Relaxed structures from a DFT study of interstitial B in LiTaO3 (R3c)

They can include metastable forms and reference structures, such as a clean host or a free molecule. Learned potentials proposed many of the starting structures, and made any amorphous part.

A periodic cell (BLi38O114Ta38, charge +1), relaxed in r2SCAN:
191
Lattice="7.706 10.3812 4.6005 12.8434 -1.483 -4.6005 -5.1374 11.8642 -4.6005" pbc="T T T"
O 6.076 10.434 -7.675
O 8.601 11.629 -7.563
O 8.408 8.897 -7.444
Li 7.723 13.341 -6.86
Li 10.319 8.892 -6.845
Li 5.138 8.9 -6.621
Ta 10.31 5.924 -6.162
Ta 2.572 10.41 -6.197
Ta 7.728 10.368 -6.197
Ta 10.265 14.834 -6.189
O 6.787 5.746 -5.266
O 1.581 9.051 -5.265
O 7.047 11.908 -5.266
O 12.194 3.017 -5.219
O 9.286 4.618 -5.211
O 11.954 5.732 -5.212
O 4.51 7.479 -5.25
O 9.657 7.463 -5.225
O 6.685 9.069 -5.249
O 11.845 9.07 -5.23
O -0.903 10.176 -5.24
O 4.22 10.158 -5.25
O 9.337 10.19 -5.214
O 1.924 11.895 -5.215
O 12.21 11.914 -5.218
O 4.126 13.534 -5.224
O 9.263 13.496 -5.238
O 6.774 14.635 -5.212
O 11.905 14.611 -5.231
O 9.577 16.327 -5.18
O 11.795 17.745 -5.156
Ta 12.845 19.282 -4.819
Li 10.287 3.021 -4.55
Li 2.576 7.407 -4.586
Li 7.712 7.428 -4.585
Li 12.867 7.431 -4.562
Li -0.002 11.868 -4.568
Li 5.127 11.865 -4.584
Li 10.278 11.868 -4.568
Li 12.89 16.208 -4.604
Li 7.656 16.299 -4.551
Ta 10.249 0.107 -3.854
Ta 7.697 4.453 -3.899
Ta 12.857 4.453 -3.864
Ta 0.006 8.908 -3.899
Ta 5.137 8.901 -3.862
Ta 10.29 8.889 -3.88
Ta -2.555 13.344 -3.886
Ta 7.71 13.341 -3.899
Ta 12.832 13.342 -3.886
Ta 2.571 13.368 -3.88
Ta 10.198 17.725 -3.854
Ta 15.516 17.77 -3.854
O 13.701 17.705 -3.076
O 11.047 19.33 -3.074
O 13.473 14.92 -2.962
O 5.778 1.536 -2.917
O 10.958 1.575 -2.895
O 3.565 3.125 -2.924
O 13.844 3.11 -2.925
O 8.711 3.152 -2.923
O 6.053 4.253 -2.928
O 11.201 4.265 -2.915
O 3.196 5.979 -2.948
O 8.355 5.989 -2.945
O 13.521 5.968 -2.912
O 1.005 7.573 -2.943
O 6.14 7.576 -2.927
O 11.309 7.579 -2.927
O -1.628 8.681 -2.925
O 3.488 8.697 -2.928
O 8.639 8.682 -2.947
O 13.829 8.659 -2.909
O 0.653 10.434 -2.929
O 5.784 10.433 -2.928
O 10.927 10.429 -2.925
O 16.075 10.441 -2.923
O -1.562 12.029 -2.917
O 3.576 12.044 -2.946
O 8.706 12.019 -2.927
O 13.85 12.037 -2.924
O 6.052 13.145 -2.945
O 11.196 13.14 -2.918
O 0.92 13.152 -2.924
O 16.317 13.156 -2.925
O -1.934 14.88 -2.924
O 3.197 14.908 -2.929
O 8.33 14.872 -2.925
O 16.431 16.423 -2.893
O 1.002 16.549 -2.908
O 6.121 16.471 -2.914
O 3.487 17.629 -2.912
O 8.572 17.605 -2.895
O 8.645 -0.127 -2.843
O 11.204 16.454 -2.842
Li 0.006 5.919 -2.268
Li 5.122 5.945 -2.26
Li 10.285 5.947 -2.269
Li 2.584 10.389 -2.256
Li 7.704 10.366 -2.259
Li 12.863 10.366 -2.275
Li 5.121 14.834 -2.269
Li 15.396 14.823 -2.259
Li 0.005 14.858 -2.276
Li 7.705 19.3 -2.26
Li 7.69 1.528 -2.244
Li 15.547 6.001 -2.228
Li 10.245 14.798 -2.245
Ta -0.027 2.967 -1.574
Ta 5.127 2.985 -1.585
Ta 10.268 3.004 -1.562
Ta 2.537 7.41 -1.595
Ta 7.73 7.393 -1.595
Ta 12.86 7.394 -1.574
Ta 10.268 11.85 -1.585
Ta 0.02 11.868 -1.584
Ta 5.147 11.9 -1.595
Ta 15.419 11.876 -1.589
Ta 2.582 16.34 -1.574
Ta 7.68 16.292 -1.562
Ta 12.819 16.304 -1.596
Ta 5.143 20.756 -1.589
O 4.213 7.188 -0.692
O 7.086 8.958 -0.692
O 4.117 10.56 -0.69
O 1.948 0.043 -0.631
O 4.131 1.656 -0.617
O 1.629 2.741 -0.63
O 6.776 2.761 -0.631
O 4.491 4.513 -0.613
O 9.614 4.525 -0.612
O 1.561 6.076 -0.632
O 6.705 6.11 -0.617
O 11.845 6.09 -0.617
O 9.374 7.215 -0.634
O 14.513 7.179 -0.624
O 1.939 8.942 -0.618
O 12.229 8.943 -0.63
O 17.175 9.096 -0.555
O 9.263 10.536 -0.612
O 19.508 10.542 -0.624
O 14.406 10.569 -0.63
O 1.66 11.656 -0.613
O 6.772 11.653 -0.617
O 11.917 11.653 -0.618
O 17.056 11.727 -0.58
O 4.48 13.414 -0.633
O 9.638 13.391 -0.631
O 14.762 13.414 -0.639
O 1.558 15.022 -0.628
O 6.691 14.965 -0.611
O 11.861 15.001 -0.612
O 4.22 16.115 -0.618
O 9.338 16.089 -0.625
O 7.061 17.833 -0.612
O 1.944 17.883 -0.625
O 4.197 19.414 -0.578
O 1.858 20.626 -0.556
Li 5.14 8.901 -0.355
Li 0.072 0.093 -0.004
Li 2.56 4.439 0.025
Li 7.683 4.463 0.039
Li 10.291 8.898 0.024
Li 15.297 8.917 -0.004
Li 7.707 13.322 0.038
Li 12.844 13.345 0.033
Li 2.564 13.363 0.024
Li 5.179 17.763 0.051
Ta 10.267 5.946 0.736
Ta 5.117 5.97 0.71
Ta 7.687 10.348 0.709
Ta 2.61 10.384 0.71
Ta 12.841 10.398 0.714
Ta 5.132 14.821 0.736
Ta 10.256 14.825 0.721
O 5.681 7.607 1.565
O 3.745 9.079 1.567
O 13.888 9.056 1.639
O 5.987 10.019 1.565
O 3.474 5.741 1.678
O 10.938 7.474 1.674
O 8.707 9.041 1.679
O 11.203 10.17 1.676
O 8.289 11.878 1.691
O 6.111 13.49 1.689
O 8.612 14.6 1.673
O 5.797 16.351 1.685
B 5.139 8.902 2.06
Li 10.25 11.857 2.325
Li 7.579 7.496 2.372
Li 5.132 11.721 2.37

A periodic cell (BLi38O114Ta38, charge -1), relaxed in r2SCAN:
191
Lattice="7.706 10.3812 4.6005 12.8434 -1.483 -4.6005 -5.1374 11.8642 -4.6005" pbc="T T T"
Li 7.711 10.37 -9.181
O 8.332 8.934 -7.504
O 6.123 10.573 -7.481
O 8.606 11.633 -7.542
Li 5.138 8.909 -6.873
Li 10.276 8.871 -6.873
Li 7.659 13.319 -6.887
Ta 10.259 5.92 -6.181
Ta 2.542 10.354 -6.178
Ta 7.697 10.386 -6.179
Ta 10.293 14.772 -6.211
O 6.765 5.713 -5.278
O -0.913 10.111 -5.254
O 9.692 16.352 -5.261
O 12.187 3.013 -5.184
O 9.27 4.609 -5.202
O 11.897 5.711 -5.193
O 4.478 7.464 -5.227
O 9.635 7.466 -5.233
O 1.583 9.004 -5.215
O 6.694 9.065 -5.219
O 11.833 9.054 -5.235
O 4.206 10.183 -5.227
O 9.355 10.192 -5.221
O 1.875 11.857 -5.211
O 12.194 11.889 -5.221
O 7.083 11.955 -5.226
O 4.05 13.501 -5.213
O 9.272 13.49 -5.191
O 11.923 14.594 -5.236
O 11.86 17.95 -5.211
O 6.869 14.787 -4.944
Li 7.883 16.525 -4.788
Li 7.696 7.398 -4.591
Li 12.835 7.42 -4.586
Li -0.026 11.834 -4.569
Li 10.321 11.842 -4.558
Li 5.14 11.926 -4.621
Li 12.847 16.288 -4.577
Li 2.583 7.404 -4.527
Li 10.243 2.973 -4.404
B 5.922 15.551 -4.166
Ta 7.661 4.447 -3.891
Ta -0.008 8.872 -3.904
Ta 5.11 8.912 -3.888
Ta 10.278 8.919 -3.894
Ta -2.591 13.256 -3.929
Ta 2.585 13.31 -3.905
Ta 12.858 13.327 -3.888
Ta 10.301 17.778 -3.897
Ta 15.402 17.788 -3.88
Ta 10.279 0.093 -3.791
Ta 12.819 4.448 -3.84
Ta 7.799 13.275 -3.804
O 8.264 6.077 -3.073
O 11.291 7.583 -2.951
O 6.193 16.228 -2.965
O 3.487 17.466 -2.957
O 8.622 17.505 -2.971
O 8.606 -0.219 -2.907
O 5.79 1.519 -2.907
O 3.551 3.082 -2.911
O 8.633 3.142 -2.925
O 13.807 3.108 -2.887
O 6.012 4.248 -2.928
O 3.217 5.959 -2.895
O 13.525 5.999 -2.94
O 0.988 7.54 -2.923
O 6.096 7.592 -2.921
O -1.652 8.656 -2.942
O 3.467 8.685 -2.929
O 8.626 8.716 -2.935
O 13.773 8.727 -2.938
O 0.63 10.382 -2.926
O 5.792 10.418 -2.918
O 10.948 10.417 -2.905
O 16.073 10.433 -2.917
O 8.733 11.922 -2.878
O -1.577 11.985 -2.926
O 3.574 11.988 -2.91
O 13.855 12.009 -2.918
O 0.887 13.097 -2.932
O 6.088 13.125 -2.911
O 11.198 13.108 -2.92
O 16.332 13.138 -2.918
O -1.955 14.839 -2.934
O 3.165 14.799 -2.861
O 13.466 14.869 -2.934
O 11.267 16.439 -2.931
O 0.988 16.478 -2.935
O 16.399 16.46 -2.911
O 13.744 17.587 -2.931
O 10.92 19.302 -2.92
O 10.864 1.592 -2.812
O 11.223 4.3 -2.801
O 8.445 14.755 -2.782
Li 10.18 6.002 -2.542
Li 7.629 19.182 -2.365
Li 15.425 5.912 -2.271
Li 2.557 10.364 -2.263
Li 12.862 10.384 -2.255
Li 0.002 14.8 -2.298
Li 15.383 14.825 -2.273
Li 7.748 1.483 -2.246
Li -0.007 5.921 -2.232
Li 5.122 5.936 -2.247
Li 7.699 10.343 -2.23
Li 10.34 14.778 -2.221
Li 5.027 14.711 -2.113
Ta 5.158 20.617 -1.672
Ta -0.012 2.966 -1.552
Ta 5.124 2.957 -1.569
Ta 2.537 7.406 -1.569
Ta 7.676 7.421 -1.618
Ta 12.869 7.447 -1.612
Ta 17.977 7.453 -1.552
Ta 5.148 11.842 -1.59
Ta 0.014 11.866 -1.599
Ta 15.424 11.865 -1.573
Ta 2.58 16.307 -1.592
Ta 7.774 16.256 -1.554
Ta 12.821 16.315 -1.588
Ta 10.311 11.839 -1.543
Ta 10.108 3.24 -1.409
O 9.065 4.813 -1.007
O 9.347 7.264 -0.682
O 12.229 8.987 -0.651
O 7.055 17.792 -0.668
O 1.951 0.003 -0.649
O 4.125 1.625 -0.624
O 1.638 2.747 -0.618
O 6.737 2.748 -0.586
O 4.481 4.491 -0.62
O 1.554 6.085 -0.601
O 6.64 6.139 -0.64
O 11.857 6.195 -0.607
O 4.183 7.219 -0.604
O 14.496 7.196 -0.623
O 1.918 8.95 -0.622
O 7.058 8.964 -0.65
O 17.349 8.958 -0.6
O 4.15 10.524 -0.612
O 9.306 10.528 -0.572
O 14.437 10.541 -0.607
O 19.536 10.563 -0.565
O 1.661 11.649 -0.634
O 6.796 11.648 -0.621
O 11.958 11.666 -0.603
O 17.058 11.674 -0.586
O 4.513 13.385 -0.626
O 9.648 13.373 -0.6
O 14.748 13.404 -0.643
O 1.552 14.974 -0.619
O 6.728 14.97 -0.567
O 11.83 14.981 -0.615
O 4.22 16.075 -0.618
O 9.385 16.11 -0.582
O 1.92 17.836 -0.623
O 4.119 19.405 -0.61
O 1.647 20.558 -0.606
Li 2.564 4.424 0.035
Li 10.326 8.836 0.034
Li 5.144 8.887 0.048
Li 15.445 8.898 0.049
Li 2.576 13.349 0.02
Li 12.845 13.347 0.045
Li 5.133 17.769 0.006
Li 7.5 4.473 0.06
Li 7.715 13.32 0.062
Ta 10.148 5.754 0.411
Ta 5.112 5.953 0.73
Ta 2.587 10.389 0.717
Ta 7.708 10.371 0.727
Ta 12.862 10.367 0.732
Ta 5.154 14.815 0.744
Ta 10.282 14.806 0.754
O 3.461 5.704 1.665
O 10.821 7.363 1.65
O 5.769 7.463 1.685
O 8.67 9.039 1.694
O 13.842 9.012 1.668
O 3.566 9.061 1.696
O 11.205 10.124 1.66
O 6.052 10.171 1.685
O 8.329 11.903 1.698
O 6.128 13.483 1.71
O 8.622 14.618 1.697
O 5.786 16.347 1.694
Li 7.714 7.359 2.311
Li 10.259 11.792 2.348
Li 5.139 11.848 2.394

A periodic cell (BLi38O114Ta38, atomic moments summing to 0.7 μB), relaxed in r2SCAN:
191
Lattice="7.706 10.3812 4.6005 12.8434 -1.483 -4.6005 -5.1374 11.8642 -4.6005" pbc="T T T"
Li 7.715 10.378 -9.175
O 8.338 8.942 -7.503
O 6.134 10.581 -7.483
O 8.619 11.64 -7.539
Li 5.148 8.913 -6.874
Li 10.28 8.88 -6.872
Li 7.669 13.319 -6.898
Ta 10.268 5.928 -6.178
Ta 2.551 10.367 -6.174
Ta 7.705 10.396 -6.179
Ta 10.297 14.783 -6.205
O 6.773 5.721 -5.278
O -0.909 10.115 -5.26
O 9.708 16.36 -5.259
O 12.194 3.016 -5.191
O 9.276 4.616 -5.201
O 11.907 5.717 -5.194
O 4.489 7.47 -5.226
O 9.643 7.475 -5.231
O 1.592 9.02 -5.21
O 6.699 9.078 -5.219
O 11.84 9.061 -5.227
O 4.215 10.193 -5.223
O 9.36 10.199 -5.218
O 1.903 11.885 -5.212
O 12.205 11.897 -5.223
O 7.086 11.971 -5.226
O 4.088 13.547 -5.211
O 9.268 13.506 -5.187
O 11.931 14.596 -5.235
O 11.86 17.96 -5.205
O 6.851 14.817 -4.955
Li 7.929 16.54 -4.761
Li 7.699 7.397 -4.61
Li 12.845 7.422 -4.593
Li -0.014 11.834 -4.572
Li 10.32 11.849 -4.559
Li 5.146 11.931 -4.619
Li 12.854 16.293 -4.58
Li 2.594 7.413 -4.525
Li 10.255 2.979 -4.442
B 5.956 15.574 -4.17
Ta 12.836 4.445 -3.852
Ta 7.661 4.467 -3.898
Ta 0 8.88 -3.903
Ta 5.114 8.924 -3.892
Ta 10.274 8.922 -3.885
Ta -2.577 13.278 -3.917
Ta 2.582 13.327 -3.884
Ta 12.853 13.329 -3.879
Ta 10.313 17.793 -3.89
Ta 15.409 17.793 -3.876
Ta 10.282 0.092 -3.798
Ta 7.802 13.266 -3.796
O 8.267 6.089 -3.075
O 6.185 16.23 -2.981
O 3.501 17.485 -2.967
O 8.618 17.509 -2.974
O 8.612 -0.21 -2.906
O 5.798 1.521 -2.903
O 3.566 3.083 -2.908
O 13.814 3.11 -2.886
O 8.643 3.153 -2.924
O 6.021 4.251 -2.926
O 3.222 5.962 -2.893
O 13.508 5.983 -2.917
O 0.995 7.55 -2.924
O 6.098 7.599 -2.917
O 11.281 7.585 -2.937
O -1.645 8.665 -2.94
O 3.475 8.69 -2.923
O 8.625 8.728 -2.929
O 13.77 8.709 -2.929
O 0.636 10.398 -2.931
O 5.796 10.431 -2.919
O 10.951 10.421 -2.901
O 16.068 10.434 -2.913
O 8.732 11.927 -2.877
O -1.564 11.995 -2.925
O 3.586 12.006 -2.918
O 13.859 12.013 -2.917
O 0.908 13.116 -2.926
O 6.089 13.146 -2.91
O 11.198 13.11 -2.92
O 16.337 13.142 -2.913
O -1.945 14.845 -2.928
O 3.2 14.825 -2.871
O 13.469 14.873 -2.935
O 11.27 16.448 -2.924
O 1.001 16.48 -2.929
O 16.408 16.468 -2.91
O 13.751 17.587 -2.932
O 10.927 19.312 -2.914
O 10.868 1.598 -2.818
O 11.21 4.281 -2.83
O 8.442 14.768 -2.799
Li 10.184 5.991 -2.544
Li 7.635 19.193 -2.372
Li 7.74 1.487 -2.252
Li 15.425 5.91 -2.268
Li 2.562 10.373 -2.265
Li 12.867 10.385 -2.257
Li 0.002 14.809 -2.287
Li 15.388 14.829 -2.279
Li 0.001 5.924 -2.242
Li 5.123 5.937 -2.246
Li 7.7 10.349 -2.221
Li 10.34 14.774 -2.222
Li 5.041 14.715 -2.072
Ta 5.153 20.648 -1.65
Ta -0.001 2.964 -1.553
Ta 5.135 2.962 -1.561
Ta 2.547 7.413 -1.57
Ta 7.665 7.432 -1.622
Ta 12.86 7.448 -1.606
Ta 17.985 7.457 -1.551
Ta 5.152 11.846 -1.583
Ta 0.014 11.861 -1.591
Ta 15.422 11.868 -1.566
Ta 2.578 16.301 -1.58
Ta 12.823 16.317 -1.588
Ta 10.106 3.222 -1.462
Ta 10.321 11.836 -1.536
Ta 7.797 16.262 -1.543
O 9.104 4.831 -1.012
O 9.345 7.295 -0.668
O 7.068 17.798 -0.668
O 1.959 0.004 -0.643
O 4.137 1.627 -0.62
O 1.651 2.747 -0.62
O 6.758 2.757 -0.592
O 4.491 4.494 -0.617
O 1.557 6.09 -0.598
O 6.651 6.143 -0.636
O 11.851 6.141 -0.621
O 4.189 7.218 -0.602
O 14.486 7.198 -0.612
O 1.919 8.949 -0.617
O 7.053 8.969 -0.646
O 12.22 8.968 -0.633
O 17.354 8.963 -0.596
O 4.148 10.531 -0.611
O 9.304 10.535 -0.573
O 14.43 10.538 -0.608
O 19.543 10.568 -0.567
O 1.664 11.648 -0.631
O 6.799 11.655 -0.622
O 11.964 11.662 -0.599
O 17.061 11.676 -0.591
O 4.516 13.388 -0.617
O 9.657 13.379 -0.604
O 14.754 13.408 -0.637
O 1.564 14.978 -0.617
O 6.73 14.983 -0.584
O 11.84 14.984 -0.611
O 4.227 16.08 -0.619
O 9.4 16.116 -0.582
O 1.934 17.839 -0.629
O 4.125 19.408 -0.613
O 1.654 20.561 -0.606
Li 2.572 4.43 0.034
Li 7.523 4.484 0.04
Li 10.318 8.866 0.042
Li 15.443 8.901 0.046
Li 2.579 13.342 0.031
Li 12.854 13.348 0.049
Li 5.144 17.772 0.018
Li 5.143 8.891 0.052
Li 7.721 13.328 0.059
Ta 10.134 5.834 0.435
Ta 5.121 5.955 0.735
Ta 2.588 10.386 0.723
Ta 7.707 10.375 0.732
Ta 12.868 10.37 0.744
Ta 5.153 14.823 0.753
Ta 10.297 14.801 0.76
O 10.825 7.373 1.635
O 3.469 5.705 1.666
O 5.773 7.465 1.69
O 8.673 9.044 1.693
O 13.848 9.018 1.678
O 3.57 9.063 1.698
O 11.207 10.13 1.661
O 6.052 10.18 1.688
O 8.338 11.905 1.699
O 6.14 13.493 1.704
O 8.632 14.62 1.694
O 5.792 16.356 1.692
Li 7.714 7.375 2.325
Li 10.269 11.804 2.347
Li 5.14 11.858 2.387

A periodic cell (BLi38O114Ta38, charge +2, atomic moments summing to 0.8 μB), relaxed in r2SCAN:
191
Lattice="7.706 10.3812 4.6005 12.8434 -1.483 -4.6005 -5.1374 11.8642 -4.6005" pbc="T T T"
Li 7.7 10.382 -9.183
O 8.357 8.949 -7.536
O 6.158 10.555 -7.54
O 8.641 11.673 -7.531
Li 5.145 8.904 -6.945
Li 10.253 8.892 -6.878
Li 7.7 13.371 -6.872
Ta 10.285 5.926 -6.194
Ta 2.57 10.411 -6.187
Ta 7.743 10.427 -6.222
Ta 10.268 14.819 -6.18
O 12.302 3.075 -5.252
O 6.739 9.053 -5.255
O -0.937 10.208 -5.256
O 4.241 10.202 -5.27
O 9.288 4.606 -5.217
O 6.798 5.724 -5.224
O 11.943 5.721 -5.236
O 4.507 7.467 -5.245
O 9.625 7.452 -5.224
O 11.826 9.029 -5.233
O 1.552 9.068 -5.246
O 9.364 10.174 -5.234
O 1.916 11.923 -5.223
O 7.058 11.912 -5.234
O 12.225 11.878 -5.223
O 4.128 13.502 -5.226
O 9.263 13.501 -5.228
O 6.779 14.62 -5.23
O 11.914 14.602 -5.216
O 9.627 16.357 -5.214
O 11.843 17.956 -5.213
Li 10.292 2.952 -4.588
Li 7.734 7.387 -4.599
Li 12.84 7.401 -4.555
Li 0.007 11.902 -4.599
Li 5.131 11.888 -4.572
Li 10.277 11.867 -4.582
Li 7.688 16.3 -4.579
Li 12.861 16.306 -4.578
Ta 5.243 8.943 -3.982
Ta -0.093 8.966 -3.983
Ta 10.275 0.01 -3.887
Ta 7.729 4.446 -3.885
Ta 10.264 8.87 -3.9
Ta 7.701 13.344 -3.88
Ta 12.85 13.341 -3.886
Ta -2.542 13.352 -3.9
Ta 2.558 13.367 -3.884
Ta 10.273 17.795 -3.898
Ta 15.417 17.794 -3.879
Ta 12.809 4.463 -3.844
O 3.379 5.869 -3.006
O 0.824 7.485 -3.008
O 3.502 8.894 -3.003
O 5.806 10.451 -2.95
O 8.624 -0.202 -2.938
O 5.785 1.529 -2.919
O 10.922 1.555 -2.942
O 3.579 3.095 -2.95
O 8.713 3.121 -2.924
O 13.847 3.132 -2.93
O 6.071 4.22 -2.931
O 11.187 4.266 -2.912
O 8.32 5.986 -2.915
O 13.494 5.97 -2.875
O 6.087 7.591 -2.921
O 11.273 7.567 -2.925
O -1.679 8.699 -2.949
O 8.604 8.69 -2.94
O 13.768 8.687 -2.928
O 0.654 10.374 -2.921
O 10.923 10.406 -2.931
O 16.08 10.423 -2.912
O -1.555 12.006 -2.94
O 3.584 12.044 -2.931
O 8.71 12.016 -2.937
O 13.866 12.009 -2.942
O 0.929 13.11 -2.913
O 6.056 13.144 -2.918
O 11.198 13.119 -2.938
O 16.327 13.138 -2.925
O -1.916 14.876 -2.924
O 3.214 14.883 -2.925
O 8.34 14.881 -2.937
O 13.492 14.876 -2.939
O 0.987 16.454 -2.914
O 6.136 16.468 -2.939
O 11.258 16.496 -2.882
O 16.412 16.469 -2.918
O 3.466 17.58 -2.942
O 8.655 17.594 -2.883
O 13.765 17.579 -2.936
O 10.907 19.298 -2.882
Li 7.701 1.491 -2.281
Li -0.123 5.868 -2.306
Li 5.252 5.857 -2.305
Ta 2.569 7.416 -2.329
Li 7.71 10.402 -2.279
Li 12.864 10.372 -2.271
Li 2.573 10.519 -2.305
Li 5.131 14.822 -2.283
Li 10.273 14.819 -2.346
Li 15.421 14.829 -2.28
Li 7.693 19.284 -2.347
Li 10.246 5.94 -2.241
Li 0.006 14.801 -2.242
Li 15.411 5.931 -2.086
Ta 0.036 2.966 -1.592
Ta 5.137 2.978 -1.594
Ta 10.265 2.954 -1.572
Ta 7.687 7.447 -1.593
Ta 12.836 7.426 -1.578
Ta 17.992 7.414 -1.579
Ta -0.02 11.832 -1.592
Ta 10.295 11.807 -1.622
Ta 5.126 11.858 -1.594
Ta 15.405 11.876 -1.572
Ta 2.582 16.312 -1.572
Ta 7.678 16.3 -1.587
Ta 12.867 16.296 -1.586
Ta 5.078 20.772 -1.622
Li 10.273 17.796 -0.929
O 6.594 6.154 -0.652
O 1.647 11.532 -0.653
O 9.607 13.364 -0.654
O 11.852 14.954 -0.668
O 7.022 17.851 -0.67
O 1.918 0.058 -0.634
O 4.142 1.646 -0.625
O 1.676 2.763 -0.632
O 6.777 2.773 -0.616
O 4.484 4.516 -0.635
O 9.619 4.499 -0.633
O 11.824 6.109 -0.616
O 9.311 7.2 -0.624
O 14.488 7.211 -0.613
O 7.042 8.97 -0.633
O 12.195 8.955 -0.627
O 17.357 8.95 -0.616
O 4.12 10.525 -0.633
O 9.265 10.531 -0.633
O 14.407 10.546 -0.63
O 19.56 10.58 -0.623
O 6.777 11.664 -0.625
O 11.924 11.658 -0.634
O 17.066 11.663 -0.634
O 4.482 13.381 -0.617
O 14.767 13.401 -0.626
O 1.565 14.981 -0.634
O 6.696 14.977 -0.622
O 4.222 16.102 -0.627
O 9.35 16.09 -0.646
O 1.93 17.842 -0.63
O 4.134 19.437 -0.632
O 1.655 20.552 -0.625
O 1.772 6.276 -0.427
O 3.953 7.297 -0.427
O 1.979 8.675 -0.427
B 2.569 7.415 -0.184
Li 2.581 4.454 0.042
Li 7.71 4.467 0.017
Li 5.125 8.905 0.044
Li 10.274 8.892 0.018
Li 15.409 8.917 0.023
Li 2.548 13.34 0.017
Li 7.668 13.334 0
Li 12.866 13.338 0.029
Li 5.117 17.779 0.029
Ta 10.26 14.716 0.618
Ta 10.264 5.927 0.713
Ta 7.686 10.402 0.701
Ta 12.84 10.386 0.721
Ta 5.123 14.81 0.716
Ta 5.141 5.896 0.755
Ta 2.596 10.401 0.756
O 3.493 5.735 1.725
O 5.776 7.459 1.673
O 10.896 7.471 1.66
O 3.56 9.055 1.725
O 8.687 9.063 1.669
O 13.854 9.064 1.664
O 6.054 10.18 1.676
O 11.188 10.178 1.665
O 8.358 11.931 1.66
O 6.161 13.529 1.685
O 8.668 14.661 1.681
O 5.755 16.36 1.669
Li 7.686 7.399 2.329
Li 10.29 11.849 2.323
Li 5.158 11.883 2.36

A periodic cell (BLi16O48Ta16, charge +3), relaxed in r2SCAN:
81
Lattice="5.1374 -8.8982 0 -5.1374 -8.8982 0 -5.1374 -2.9661 -9.201" pbc="T T T"
Li -10.214 -11.887 -9.197
Li -7.586 -7.464 -9.157
Ta -5.002 -14.984 -8.799
Ta -7.707 -10.336 -8.464
Ta -2.461 -10.345 -8.508
Ta -5.157 -5.89 -8.474
Li -7.79 -13.27 -7.994
O -4.19 -19.439 -7.478
O -4.11 -16.141 -7.535
O -1.621 -15.001 -7.471
O -1.576 -11.662 -7.459
O -6.652 -11.649 -7.496
O -4.186 -10.488 -7.49
O -7.028 -8.8 -7.522
O -1.914 -8.779 -7.522
O -4.049 -7.16 -7.49
O -4.497 -4.338 -7.542
O -6.628 -14.828 -7.274
O -4.719 -13.484 -7.275
Li -5.148 -8.703 -7.002
Li -2.534 -13.338 -6.78
Li 0.002 -8.856 -6.849
B -5.852 -13.943 -6.569
Ta -2.568 -16.31 -6.169
Ta 0.039 -11.849 -6.183
Ta -5.049 -11.564 -6.224
Ta -2.61 -7.454 -6.101
O -6.081 -13.33 -5.375
O -3.557 -17.611 -5.196
O -3.198 -14.763 -5.2
O -0.99 -13.14 -5.189
O -3.515 -12.044 -5.215
O -0.605 -10.33 -5.164
O -3.57 -8.794 -5.185
O -6.036 -7.63 -5.202
O -0.914 -7.6 -5.191
O -5.855 -10.325 -5.11
O -3.224 -5.944 -5.107
O -3.499 -3.159 -5.134
Li -0.035 -14.803 -4.688
Li -2.508 -10.409 -4.574
Li 2.519 -10.387 -4.578
Li 0.085 -6.014 -4.342
Ta -2.574 -13.351 -3.876
Ta 0.011 -8.869 -3.878
Ta -2.603 -4.455 -3.874
Ta -5.127 -8.854 -3.846
Li 0.013 -11.821 -2.965
O -1.632 -17.924 -2.857
O -1.533 -14.649 -2.911
O -4.193 -13.525 -2.888
O 0.945 -13.523 -2.859
O -1.919 -11.783 -2.939
O -4.139 -10.187 -2.863
O 1.033 -10.181 -2.89
O -1.612 -9.072 -2.863
O -4.44 -7.358 -2.875
O 0.66 -7.332 -2.91
O -1.511 -5.717 -2.915
O -1.904 -2.905 -2.943
Li -2.593 -16.231 -2.31
Li -2.48 -7.374 -2.261
Li -0.019 -2.959 -2.281
Ta 0.034 -14.868 -1.621
Ta -2.547 -10.383 -1.623
Ta 2.633 -10.307 -1.628
Ta 0.016 -5.915 -1.554
O -0.961 -16.173 -0.6
O -0.74 -13.367 -0.561
O 1.671 -11.737 -0.6
O -1.014 -7.214 -0.619
O 1.674 -6.166 -0.619
O -3.491 -6.112 -0.598
O -0.581 -4.375 -0.574
O -0.889 -1.682 -0.628
O -3.49 -11.644 -0.517
O -0.92 -10.59 -0.521
O -3.146 -8.887 -0.521
O 1.934 -8.889 -0.533
Li -0.035 -8.846 -0.188
Li 2.452 -4.492 -0.011
